Crystal record: TaNbBi2 (C2)

This crystal was modelled from TaNbP2 (C2; itself made from NbP by substitution) by replacing P by Bi.

We optimised the atoms and lattice with plane-wave PBE in VASP, keeping the symmetry. For comparison we relaxed it with the machine-learned potential PET-OMat-S+D3(BJ).

Computing times, on virtual CPUs of a shared server
Method | k-points | One run
PBE (VASP) | 5×5×3 | 3.8 min on 4 CPUs
r2SCAN (VASP) | 5×5×3 | 4.3 min on 8 CPUs
PET-OMat-S+D3(BJ) | n/a | under 1 s on 1 CPU
One run is the wall time to compute the 12-atom cell from scratch, at fixed geometry with those k-points, plus any analysis of its bands, orbitals and charges, which differs between methods.

The crystal is monoclinic (C2). Its primitive cell in POSCAR format:
TaNbBi2
1.0
2.7189 -6.297 -0.003
2.7189 6.297 -0.003
-2.728 0 8.1549
Bi Nb Ta
6 3 3
Direct
0.9183 0.0817 0
0.3384 0.0012 0.8324
0.2502 0.4109 0.6656
0.67 0.33 0.5
0.5891 0.7498 0.3344
0.9988 0.6616 0.1676
0.8292 0.8315 0.6674
0.2492 0.7508 0.5
0.1685 0.1708 0.3326
0.4967 0.5033 0
0.9198 0.424 0.8341
0.576 0.0802 0.1659

Formation energy (eV/atom): PBE gives 0.438, PET-OMat-S+D3(BJ) gives 0.458
Volume per atom (Å³): PBE gives 23.26, PET-OMat-S+D3(BJ) gives 22.48
Bulk modulus (GPa): PET-OMat-S+D3(BJ) gives 127

It has no band gap in PBE.

At 0 K, PET-OMat-S+D3(BJ) finds no imaginary vibration in a supercell of 48 atoms. In PBE it is unstable against its elements.